Relaxed structures: Rb2CaH4

Films of Rb2CaH4 with (001) faces were cut to different thicknesses. Each has the bulk's composition, and bare surfaces. The in-plane lattice was held at the bulk's, and all atoms relaxed.

The (001) surface of Rb2CaH4 (I4/mmm), 7.3 Å film, relaxed in PBEsol (VASP):
7
Lattice="4.4393 0 0 0 4.4393 0 0 0 17.5675" pbc="T T F"
H 2.22 2.22 6.502
Rb 0 0 6.61
H 2.22 0 8.784
H 0 2.22 8.784
Ca 2.22 2.22 8.784
Rb 0 0 10.958
H 2.22 2.22 11.066

The (001) surface of Rb2CaH4 (I4/mmm), 14.6 Å film, relaxed in PBEsol (VASP):
14
Lattice="4.4393 0 0 0 4.4393 0 0 0 24.8565" pbc="T T F"
H 2.22 2.22 6.496
Rb 0 0 6.605
H 2.22 0 8.768
H 0 2.22 8.768
Ca 2.22 2.22 8.773
Rb 0 0 10.935
H 2.22 2.22 11.063
H 0 0 13.793
Rb 2.22 2.22 13.922
Ca 0 0 16.083
H 2.22 0 16.089
H 0 2.22 16.089
Rb 2.22 2.22 18.252
H 0 0 18.361

The (001) surface of Rb2CaH4 (I4/mmm), 21.9 Å film, relaxed in PBEsol (VASP):
21
Lattice="4.4393 0 0 0 4.4393 0 0 0 32.1455" pbc="T T F"
H 2.22 2.22 6.484
Rb 0 0 6.593
H 2.22 0 8.757
H 0 2.22 8.757
Ca 2.22 2.22 8.763
Rb 0 0 10.926
H 2.22 2.22 11.052
H 0 0 13.786
Rb 2.22 2.22 13.915
Ca 0 0 16.073
H 2.22 0 16.073
H 0 2.22 16.073
Rb 2.22 2.22 18.231
H 0 0 18.36
H 2.22 2.22 21.093
Rb 0 0 21.22
H 2.22 0 23.389
H 0 2.22 23.389
Ca 2.22 2.22 23.383
Rb 0 0 25.553
H 2.22 2.22 25.662
